Relaxed structures: ZrTaS2Te2

A uniaxial stress strained ZrTaS2Te2 along [1-100]. Positive strain is tensile. The atoms and the rest of the lattice relaxed, so that the only stress is the imposed one.

ZrTaS2Te2 (P3m1), relaxed in rev-vdW-DF2 (VASP):
{"group": "P3m1", "cell": {"a": 3.63, "c": 12.746}, "sites": [["S", "1b", "1/3", "2/3", 0.3724], ["S", "1b", "1/3", "2/3", 0.8797], ["Ta", "1a", 0, 0, 0.9866], ["Te", "1c", "2/3", "1/3", 0.135], ["Te", "1c", "2/3", "1/3", 0.6419], ["Zr", "1a", 0, 0, 0.4844]]}

ZrTaS2Te2 (P3m1), -1.2% uniaxial strain along [1-100], relaxed in r2SCAN+D3(BJ) (VASP):
{"group": "Cm", "cell": {"a": 6.268, "b": 3.672, "c": 12.804, "beta": 90.36}, "sites": [["S", "2a", 0.3333, 0, 0.8821], ["S", "2a", 0.3336, 0, 0.3753], ["Ta", "2a", 0.4997, 0.5, 0.9867], ["Te", "2a", 0.1667, 0.5, 0.1319], ["Te", "2a", 0.1672, 0.5, 0.6392], ["Zr", "2a", 0.4996, 0.5, 0.4848]]}

ZrTaS2Te2 (P3m1), -1.2% uniaxial strain along [1-100], relaxed in rev-vdW-DF2 (VASP):
{"group": "Cm", "cell": {"a": 6.211, "b": 3.641, "c": 12.772, "beta": 90.37}, "sites": [["S", "2a", 0.3335, 0, 0.8794], ["S", "2a", 0.3336, 0, 0.3719], ["Ta", "2a", 0.4995, 0.5, 0.9868], ["Te", "2a", 0.1667, 0.5, 0.1354], ["Te", "2a", 0.1673, 0.5, 0.6421], ["Zr", "2a", 0.4995, 0.5, 0.4844]]}

ZrTaS2Te2 (P3m1), -2.4% uniaxial strain along [1-100], relaxed in r2SCAN+D3(BJ) (VASP):
{"group": "Cm", "cell": {"a": 6.192, "b": 3.682, "c": 12.837, "beta": 90.77}, "sites": [["S", "2a", 0.3331, 0, 0.8818], ["S", "2a", 0.3336, 0, 0.3748], ["Ta", "2a", 0.4994, 0.5, 0.9868], ["Te", "2a", 0.1668, 0.5, 0.1323], ["Te", "2a", 0.1682, 0.5, 0.6395], ["Zr", "2a", 0.4989, 0.5, 0.4848]]}

ZrTaS2Te2 (P3m1), -2.4% uniaxial strain along [1-100], relaxed in rev-vdW-DF2 (VASP):
{"group": "Cm", "cell": {"a": 6.136, "b": 3.652, "c": 12.804, "beta": 90.77}, "sites": [["S", "2a", 0.3335, 0, 0.8792], ["S", "2a", 0.3338, 0, 0.3715], ["Ta", "2a", 0.499, 0.5, 0.9869], ["Te", "2a", 0.1667, 0.5, 0.1357], ["Te", "2a", 0.168, 0.5, 0.6424], ["Zr", "2a", 0.4991, 0.5, 0.4844]]}

ZrTaS2Te2 (P3m1), -3.6% uniaxial strain along [1-100], relaxed in r2SCAN+D3(BJ) (VASP):
{"group": "Cm", "cell": {"a": 6.117, "b": 3.695, "c": 12.865, "beta": 91.24}, "sites": [["S", "2a", 0.3326, 0, 0.8816], ["S", "2a", 0.3337, 0, 0.3744], ["Ta", "2a", 0.4988, 0.5, 0.9869], ["Te", "2a", 0.167, 0.5, 0.1326], ["Te", "2a", 0.1697, 0.5, 0.6397], ["Zr", "2a", 0.4982, 0.5, 0.4848]]}

ZrTaS2Te2 (P3m1), -3.6% uniaxial strain along [1-100], relaxed in rev-vdW-DF2 (VASP):
{"group": "Cm", "cell": {"a": 6.061, "b": 3.665, "c": 12.839, "beta": 91.24}, "sites": [["S", "2a", 0.333, 0, 0.8789], ["S", "2a", 0.3337, 0, 0.3711], ["Ta", "2a", 0.4985, 0.5, 0.987], ["Te", "2a", 0.1669, 0.5, 0.1359], ["Te", "2a", 0.1692, 0.5, 0.6427], ["Zr", "2a", 0.4987, 0.5, 0.4844]]}

ZrTaS2Te2 (P3m1), -3.6% uniaxial strain along [1-100], other dimensions held, relaxed in r2SCAN+D3(BJ) (VASP):
{"group": "Cm", "cell": {"a": 6.116, "b": 3.663, "c": 12.767, "beta": 90.0}, "sites": [["S", "2a", 0.3372, 0, 0.3729], ["S", "2a", 0.3374, 0, 0.8802], ["Ta", "2a", 0.5, 0.5, 0.9869], ["Te", "2a", 0.163, 0.5, 0.134], ["Te", "2a", 0.164, 0.5, 0.6411], ["Zr", "2a", 0.4985, 0.5, 0.4848]]}

ZrTaS2Te2 (P3m1), -3.6% uniaxial strain along [1-100], other dimensions held, relaxed in rev-vdW-DF2 (VASP):
{"group": "Cm", "cell": {"a": 6.06, "b": 3.63, "c": 12.745, "beta": 90.0}, "sites": [["S", "2a", 0.3372, 0, 0.3696], ["S", "2a", 0.3376, 0, 0.8776], ["Ta", "2a", 0.4996, 0.5, 0.987], ["Te", "2a", 0.1628, 0.5, 0.1373], ["Te", "2a", 0.1637, 0.5, 0.6442], ["Zr", "2a", 0.499, 0.5, 0.4844]]}
